Relaxed structures: In2Ga8As5Sb5

Biaxial strain was applied to In2Ga8As5Sb5 in the (001) plane. Positive strain is tensile. Indices refer to the conventional cell of the ordered crystal (Cm). The atoms and the rest of the lattice relaxed, so that the only stress is the imposed one.

In2Ga8As5Sb5 (Cm), -2% biaxial strain in the (001) plane, relaxed in PBEsol:
20
Lattice="0.5025 -4.1175 -0.0007 0.4696 0.0587 7.4063 -17.0687 0.0004 0.0844" pbc="T T T"
Ga -0.055 -0.007 0.044
Sb -2.605 -0.318 0.188
Ga -9.92 -1.216 0.666
As -12.333 -1.508 0.921
Ga -3.023 -2.459 1.617
Sb -5.581 -2.771 1.683
In -12.878 -3.664 2.278
Sb -15.657 -4.007 2.534
Ga -6.507 -0.795 3.112
Sb -9.062 -1.109 3.184
Ga 0.248 -2.06 3.743
As -2.178 -2.357 3.932
Ga -9.504 -3.252 4.598
As -11.889 -3.541 4.68
Ga -3.157 -0.387 5.137
As -5.586 -0.683 5.392
In -12.962 -1.582 5.975
Sb -15.684 -1.919 6.171
Ga -6.071 -2.832 6.595
As -8.504 -3.131 6.853

In2Ga8As5Sb5 (Cm), -1% biaxial strain in the (001) plane, relaxed in PBEsol:
20
Lattice="0.5077 -4.1595 -0.0006 0.4944 0.0616 7.3527 -17.2429 0.0004 0.039" pbc="T T T"
Ga -0.059 -0.007 0.033
Sb -2.621 -0.321 0.182
Ga -10.026 -1.229 0.636
As -12.453 -1.523 0.889
Ga -3.054 -2.484 1.591
Sb -5.625 -2.798 1.659
In -13.01 -3.702 2.224
Sb -15.809 -4.047 2.472
Sb -9.136 -1.118 3.145
Ga -6.568 -0.803 3.067
Ga 0.255 -2.081 3.707
As -2.186 -2.38 3.9
Ga -9.594 -3.285 4.535
As -11.992 -3.575 4.62
Ga -3.183 -0.39 5.09
As -5.627 -0.688 5.341
In -13.08 -1.597 5.894
Sb -15.821 -1.935 6.081
Ga -6.122 -2.859 6.528
As -8.571 -3.161 6.784

In2Ga8As5Sb5 (Cm), +1% biaxial strain in the (001) plane, relaxed in PBEsol:
20
Lattice="0.5179 -4.2435 -0.0004 0.549 0.0679 7.2313 -17.5913 0.0004 -0.0666" pbc="T T T"
Ga -0.072 -0.009 0.002
Sb -2.66 -0.326 0.17
Ga -10.233 -1.254 0.565
As -12.688 -1.551 0.814
Ga -3.115 -2.535 1.526
Sb -5.716 -2.851 1.606
In -13.268 -3.775 2.101
Sb -16.11 -4.127 2.335
Ga -6.688 -0.817 2.963
Sb -9.285 -1.137 3.054
Ga 0.268 -2.122 3.622
As -2.201 -2.424 3.827
Ga -9.77 -3.349 4.39
As -12.195 -3.643 4.485
Ga -3.232 -0.396 4.978
As -5.706 -0.698 5.225
In -13.31 -1.626 5.709
Sb -16.09 -1.969 5.881
Ga -6.219 -2.914 6.376
As -8.7 -3.22 6.625

In2Ga8As5Sb5 (Cm), +2% biaxial strain in the (001) plane, relaxed in PBEsol:
20
Lattice="0.5231 -4.2856 -0.0003 0.5737 0.0708 7.1837 -17.7655 0.0004 -0.1149" pbc="T T T"
Sb -2.68 -0.328 0.163
Ga -10.337 -1.267 0.534
As -12.809 -1.566 0.779
Ga -3.144 -2.559 1.5
Sb -5.761 -2.878 1.583
In -13.397 -3.812 2.047
Sb -16.264 -4.167 2.274
Ga -6.748 -0.824 2.92
Sb -9.361 -1.147 3.014
Ga 0.274 -2.142 3.59
As -2.211 -2.447 3.797
Ga -9.858 -3.382 4.329
As -12.298 -3.677 4.426
Ga -3.257 -0.399 4.933
As -5.748 -0.703 5.178
In -13.426 -1.64 5.63
Sb -16.227 -1.986 5.794
Ga -6.27 -2.942 6.315
As -8.768 -3.25 6.559
Ga 0.497 0.061 7.174

In2Ga8As5Sb5 (Cm), +2% biaxial strain in the (001) plane, other dimensions held, relaxed in PBEsol:
20
Lattice="0.5231 -4.2856 -0.0002 0.5316 0.0655 7.3003 -17.7654 0.0004 -0.0125" pbc="T T T"
Ga -0.076 -0.01 -0.001
Sb -2.687 -0.329 0.186
Ga -10.341 -1.267 0.605
As -12.819 -1.567 0.862
Sb -5.776 -2.88 1.647
Ga -3.152 -2.561 1.55
In -13.404 -3.813 2.16
Sb -16.281 -4.169 2.411
Ga -6.765 -0.826 3.01
Sb -9.385 -1.15 3.117
Ga 0.264 -2.144 3.657
As -2.23 -2.449 3.87
Ga -9.883 -3.385 4.46
As -12.33 -3.681 4.567
Ga -3.279 -0.402 5.037
As -5.779 -0.707 5.292
In -13.455 -1.644 5.802
Sb -16.265 -1.991 5.996
Ga -6.303 -2.946 6.461
As -8.81 -3.255 6.717
